Relaxed structures: CoAgGe2

In CoAgGe2, every Ge atom was replaced by Si or Sn. Each began in the structure of CoAgGe2, and the atoms and the lattice relaxed within its symmetry.

CoAgSi2 (Pmn21), held on the lattice of CoAgGe2, relaxed in PBE:
{"group": "Pmn2_1", "cell": {"a": 2.975, "b": 6.704, "c": 6.736}, "sites": [["Ag", "2a", 0, 0.7342, 0.7847], ["Co", "2a", 0, 0.1524, 0.6531], ["Si", "2a", 0, 0.5864, 0.1631], ["Si", "2a", 0, 0.9219, 0.3992]]}
